Relaxed structures: Ti2Ge5C7

Biaxial strain was applied to Ti2Ge5C7 in the (0001) plane. Positive strain is tensile. Indices refer to the conventional cell of the ordered crystal (R3m). The atoms and the rest of the lattice relaxed, so that the only stress is the imposed one.

Ti2Ge5C7 (R3m), relaxed in r2SCAN:
{"group": "R3m", "cell": {"a": 3.26, "c": 56.161}, "sites": [["C", "3a", 0, 0, 0.0359], ["C", "3a", 0, 0, 0.2257], ["C", "3a", 0, 0, 0.3224], ["C", "3a", 0, 0, 0.4628], ["C", "3a", 0, 0, 0.6089], ["C", "3a", 0, 0, 0.7494], ["C", "3a", 0, 0, 0.8452], ["Ge", "3a", 0, 0, 0.0005], ["Ge", "3a", 0, 0, 0.1901], ["Ge", "3a", 0, 0, 0.2868], ["Ge", "3a", 0, 0, 0.4278], ["Ge", "3a", 0, 0, 0.714], ["Ti", "3a", 0, 0, 0.5721], ["Ti", "3a", 0, 0, 0.8084]]}

Ti2Ge5C7 (R3m), relaxed in r2SCAN+D3(BJ)-ATM:
{"group": "R3m", "cell": {"a": 3.252, "c": 56.022}, "sites": [["C", "3a", 0, 0, 0.1547], ["C", "3a", 0, 0, 0.2506], ["C", "3a", 0, 0, 0.3911], ["C", "3a", 0, 0, 0.5372], ["C", "3a", 0, 0, 0.6776], ["C", "3a", 0, 0, 0.7743], ["C", "3a", 0, 0, 0.9641], ["Ge", "3a", 0, 0, 0.286], ["Ge", "3a", 0, 0, 0.5722], ["Ge", "3a", 0, 0, 0.7132], ["Ge", "3a", 0, 0, 0.8099], ["Ge", "3a", 0, 0, 0.9995], ["Ti", "3a", 0, 0, 0.1916], ["Ti", "3a", 0, 0, 0.4279]]}

Ti2Ge5C7 (R3m), -2.4% biaxial strain in the (0001) plane, relaxed in r2SCAN:
{"group": "R3m", "cell": {"a": 3.182, "c": 56.749}, "sites": [["C", "3a", 0, 0, 0.1548], ["C", "3a", 0, 0, 0.251], ["C", "3a", 0, 0, 0.391], ["C", "3a", 0, 0, 0.5379], ["C", "3a", 0, 0, 0.6776], ["C", "3a", 0, 0, 0.7746], ["C", "3a", 0, 0, 0.9643], ["Ge", "3a", 0, 0, 0.286], ["Ge", "3a", 0, 0, 0.5724], ["Ge", "3a", 0, 0, 0.7128], ["Ge", "3a", 0, 0, 0.8097], ["Ge", "3a", 0, 0, 0.9993], ["Ti", "3a", 0, 0, 0.1913], ["Ti", "3a", 0, 0, 0.4275]]}

Ti2Ge5C7 (R3m), -2.4% biaxial strain in the (0001) plane, relaxed in PBEsol:
{"group": "R3m", "cell": {"a": 3.174, "c": 56.68}, "sites": [["C", "3a", 0, 0, 0.1548], ["C", "3a", 0, 0, 0.2509], ["C", "3a", 0, 0, 0.3911], ["C", "3a", 0, 0, 0.5377], ["C", "3a", 0, 0, 0.6777], ["C", "3a", 0, 0, 0.7746], ["C", "3a", 0, 0, 0.9643], ["Ge", "3a", 0, 0, 0.2859], ["Ge", "3a", 0, 0, 0.5723], ["Ge", "3a", 0, 0, 0.7129], ["Ge", "3a", 0, 0, 0.8097], ["Ge", "3a", 0, 0, 0.9993], ["Ti", "3a", 0, 0, 0.1911], ["Ti", "3a", 0, 0, 0.4274]]}

Ti2Ge5C7 (R3m), -2.4% biaxial strain in the (0001) plane, relaxed in r2SCAN+D3(BJ)-ATM:
{"group": "R3m", "cell": {"a": 3.174, "c": 56.616}, "sites": [["C", "3a", 0, 0, 0.1548], ["C", "3a", 0, 0, 0.251], ["C", "3a", 0, 0, 0.391], ["C", "3a", 0, 0, 0.5379], ["C", "3a", 0, 0, 0.6776], ["C", "3a", 0, 0, 0.7746], ["C", "3a", 0, 0, 0.9643], ["Ge", "3a", 0, 0, 0.286], ["Ge", "3a", 0, 0, 0.5724], ["Ge", "3a", 0, 0, 0.7128], ["Ge", "3a", 0, 0, 0.8097], ["Ge", "3a", 0, 0, 0.9993], ["Ti", "3a", 0, 0, 0.1912], ["Ti", "3a", 0, 0, 0.4275]]}

Ti2Ge5C7 (R3m), -1.2% biaxial strain in the (0001) plane, relaxed in r2SCAN:
{"group": "R3m", "cell": {"a": 3.221, "c": 56.454}, "sites": [["C", "3a", 0, 0, 0.0358], ["C", "3a", 0, 0, 0.2255], ["C", "3a", 0, 0, 0.3224], ["C", "3a", 0, 0, 0.4624], ["C", "3a", 0, 0, 0.6089], ["C", "3a", 0, 0, 0.7492], ["C", "3a", 0, 0, 0.8452], ["Ge", "3a", 0, 0, 0.0006], ["Ge", "3a", 0, 0, 0.1902], ["Ge", "3a", 0, 0, 0.287], ["Ge", "3a", 0, 0, 0.4277], ["Ge", "3a", 0, 0, 0.714], ["Ti", "3a", 0, 0, 0.5723], ["Ti", "3a", 0, 0, 0.8086]]}

Ti2Ge5C7 (R3m), -1.2% biaxial strain in the (0001) plane, relaxed in PBEsol:
{"group": "R3m", "cell": {"a": 3.213, "c": 56.359}, "sites": [["C", "3a", 0, 0, 0.1548], ["C", "3a", 0, 0, 0.2507], ["C", "3a", 0, 0, 0.3912], ["C", "3a", 0, 0, 0.5374], ["C", "3a", 0, 0, 0.6777], ["C", "3a", 0, 0, 0.7744], ["C", "3a", 0, 0, 0.9642], ["Ge", "3a", 0, 0, 0.2859], ["Ge", "3a", 0, 0, 0.5722], ["Ge", "3a", 0, 0, 0.7131], ["Ge", "3a", 0, 0, 0.8098], ["Ge", "3a", 0, 0, 0.9995], ["Ti", "3a", 0, 0, 0.1913], ["Ti", "3a", 0, 0, 0.4277]]}

Ti2Ge5C7 (R3m), -1.2% biaxial strain in the (0001) plane, relaxed in r2SCAN+D3(BJ)-ATM:
{"group": "R3m", "cell": {"a": 3.213, "c": 56.318}, "sites": [["C", "3a", 0, 0, 0.0358], ["C", "3a", 0, 0, 0.2255], ["C", "3a", 0, 0, 0.3224], ["C", "3a", 0, 0, 0.4624], ["C", "3a", 0, 0, 0.6089], ["C", "3a", 0, 0, 0.7492], ["C", "3a", 0, 0, 0.8452], ["Ge", "3a", 0, 0, 0.0006], ["Ge", "3a", 0, 0, 0.1902], ["Ge", "3a", 0, 0, 0.287], ["Ge", "3a", 0, 0, 0.4277], ["Ge", "3a", 0, 0, 0.714], ["Ti", "3a", 0, 0, 0.5723], ["Ti", "3a", 0, 0, 0.8086]]}

Ti2Ge5C7 (R3m), +1.2% biaxial strain in the (0001) plane, relaxed in r2SCAN:
{"group": "R3m", "cell": {"a": 3.299, "c": 55.871}, "sites": [["C", "3a", 0, 0, 0.036], ["C", "3a", 0, 0, 0.2258], ["C", "3a", 0, 0, 0.3224], ["C", "3a", 0, 0, 0.4631], ["C", "3a", 0, 0, 0.6088], ["C", "3a", 0, 0, 0.7496], ["C", "3a", 0, 0, 0.8452], ["Ge", "3a", 0, 0, 0.0004], ["Ge", "3a", 0, 0, 0.19], ["Ge", "3a", 0, 0, 0.2866], ["Ge", "3a", 0, 0, 0.4279], ["Ge", "3a", 0, 0, 0.714], ["Ti", "3a", 0, 0, 0.5718], ["Ti", "3a", 0, 0, 0.8083]]}

Ti2Ge5C7 (R3m), +1.2% biaxial strain in the (0001) plane, relaxed in PBEsol:
{"group": "R3m", "cell": {"a": 3.291, "c": 55.724}, "sites": [["C", "3a", 0, 0, 0.1548], ["C", "3a", 0, 0, 0.2503], ["C", "3a", 0, 0, 0.3914], ["C", "3a", 0, 0, 0.5367], ["C", "3a", 0, 0, 0.6777], ["C", "3a", 0, 0, 0.7741], ["C", "3a", 0, 0, 0.964], ["Ge", "3a", 0, 0, 0.2859], ["Ge", "3a", 0, 0, 0.572], ["Ge", "3a", 0, 0, 0.7136], ["Ge", "3a", 0, 0, 0.81], ["Ge", "3a", 0, 0, 0.9997], ["Ti", "3a", 0, 0, 0.1917], ["Ti", "3a", 0, 0, 0.4282]]}

Ti2Ge5C7 (R3m), +1.2% biaxial strain in the (0001) plane, relaxed in r2SCAN+D3(BJ)-ATM:
{"group": "R3m", "cell": {"a": 3.291, "c": 55.728}, "sites": [["C", "3a", 0, 0, 0.036], ["C", "3a", 0, 0, 0.2258], ["C", "3a", 0, 0, 0.3224], ["C", "3a", 0, 0, 0.4631], ["C", "3a", 0, 0, 0.6088], ["C", "3a", 0, 0, 0.7496], ["C", "3a", 0, 0, 0.8452], ["Ge", "3a", 0, 0, 0.0004], ["Ge", "3a", 0, 0, 0.19], ["Ge", "3a", 0, 0, 0.2866], ["Ge", "3a", 0, 0, 0.4279], ["Ge", "3a", 0, 0, 0.714], ["Ti", "3a", 0, 0, 0.5718], ["Ti", "3a", 0, 0, 0.8083]]}

Ti2Ge5C7 (R3m), +2.4% biaxial strain in the (0001) plane, relaxed in r2SCAN:
{"group": "R3m", "cell": {"a": 3.338, "c": 55.584}, "sites": [["C", "3a", 0, 0, 0.0361], ["C", "3a", 0, 0, 0.226], ["C", "3a", 0, 0, 0.3224], ["C", "3a", 0, 0, 0.4634], ["C", "3a", 0, 0, 0.6086], ["C", "3a", 0, 0, 0.7498], ["C", "3a", 0, 0, 0.8452], ["Ge", "3a", 0, 0, 0.0003], ["Ge", "3a", 0, 0, 0.19], ["Ge", "3a", 0, 0, 0.2864], ["Ge", "3a", 0, 0, 0.4281], ["Ge", "3a", 0, 0, 0.7141], ["Ti", "3a", 0, 0, 0.5716], ["Ti", "3a", 0, 0, 0.8081]]}

Ti2Ge5C7 (R3m), +2.4% biaxial strain in the (0001) plane, relaxed in PBEsol:
{"group": "R3m", "cell": {"a": 3.331, "c": 55.408}, "sites": [["C", "3a", 0, 0, 0.0361], ["C", "3a", 0, 0, 0.226], ["C", "3a", 0, 0, 0.3223], ["C", "3a", 0, 0, 0.4636], ["C", "3a", 0, 0, 0.6085], ["C", "3a", 0, 0, 0.75], ["C", "3a", 0, 0, 0.8452], ["Ge", "3a", 0, 0, 0.0002], ["Ge", "3a", 0, 0, 0.1899], ["Ge", "3a", 0, 0, 0.2862], ["Ge", "3a", 0, 0, 0.4282], ["Ge", "3a", 0, 0, 0.7141], ["Ti", "3a", 0, 0, 0.5716], ["Ti", "3a", 0, 0, 0.8082]]}

Ti2Ge5C7 (R3m), +2.4% biaxial strain in the (0001) plane, relaxed in r2SCAN+D3(BJ)-ATM:
{"group": "R3m", "cell": {"a": 3.33, "c": 55.437}, "sites": [["C", "3a", 0, 0, 0.0361], ["C", "3a", 0, 0, 0.226], ["C", "3a", 0, 0, 0.3223], ["C", "3a", 0, 0, 0.4634], ["C", "3a", 0, 0, 0.6087], ["C", "3a", 0, 0, 0.7499], ["C", "3a", 0, 0, 0.8452], ["Ge", "3a", 0, 0, 0.0003], ["Ge", "3a", 0, 0, 0.19], ["Ge", "3a", 0, 0, 0.2863], ["Ge", "3a", 0, 0, 0.4281], ["Ge", "3a", 0, 0, 0.7141], ["Ti", "3a", 0, 0, 0.5716], ["Ti", "3a", 0, 0, 0.8081]]}

Ti2Ge5C7 (R3m), +2.4% biaxial strain in the (0001) plane, other dimensions held, relaxed in r2SCAN:
{"group": "R3m", "cell": {"a": 3.338, "c": 56.162}, "sites": [["C", "3a", 0, 0, 0.036], ["C", "3a", 0, 0, 0.2259], ["C", "3a", 0, 0, 0.3224], ["C", "3a", 0, 0, 0.4632], ["C", "3a", 0, 0, 0.6087], ["C", "3a", 0, 0, 0.7497], ["C", "3a", 0, 0, 0.8452], ["Ge", "3a", 0, 0, 0.0004], ["Ge", "3a", 0, 0, 0.19], ["Ge", "3a", 0, 0, 0.2865], ["Ge", "3a", 0, 0, 0.428], ["Ge", "3a", 0, 0, 0.7141], ["Ti", "3a", 0, 0, 0.5717], ["Ti", "3a", 0, 0, 0.8082]]}

Ti2Ge5C7 (R3m), +2.4% biaxial strain in the (0001) plane, other dimensions held, relaxed in PBEsol:
{"group": "R3m", "cell": {"a": 3.331, "c": 56.039}, "sites": [["C", "3a", 0, 0, 0.036], ["C", "3a", 0, 0, 0.226], ["C", "3a", 0, 0, 0.3223], ["C", "3a", 0, 0, 0.4634], ["C", "3a", 0, 0, 0.6085], ["C", "3a", 0, 0, 0.7498], ["C", "3a", 0, 0, 0.8451], ["Ge", "3a", 0, 0, 0.0003], ["Ge", "3a", 0, 0, 0.19], ["Ge", "3a", 0, 0, 0.2863], ["Ge", "3a", 0, 0, 0.4281], ["Ge", "3a", 0, 0, 0.7141], ["Ti", "3a", 0, 0, 0.5717], ["Ti", "3a", 0, 0, 0.8083]]}

Ti2Ge5C7 (R3m), +2.4% biaxial strain in the (0001) plane, other dimensions held, relaxed in r2SCAN+D3(BJ)-ATM:
{"group": "R3m", "cell": {"a": 3.33, "c": 56.022}, "sites": [["C", "3a", 0, 0, 0.036], ["C", "3a", 0, 0, 0.2259], ["C", "3a", 0, 0, 0.3224], ["C", "3a", 0, 0, 0.4632], ["C", "3a", 0, 0, 0.6087], ["C", "3a", 0, 0, 0.7497], ["C", "3a", 0, 0, 0.8452], ["Ge", "3a", 0, 0, 0.0003], ["Ge", "3a", 0, 0, 0.19], ["Ge", "3a", 0, 0, 0.2865], ["Ge", "3a", 0, 0, 0.428], ["Ge", "3a", 0, 0, 0.7141], ["Ti", "3a", 0, 0, 0.5717], ["Ti", "3a", 0, 0, 0.8082]]}
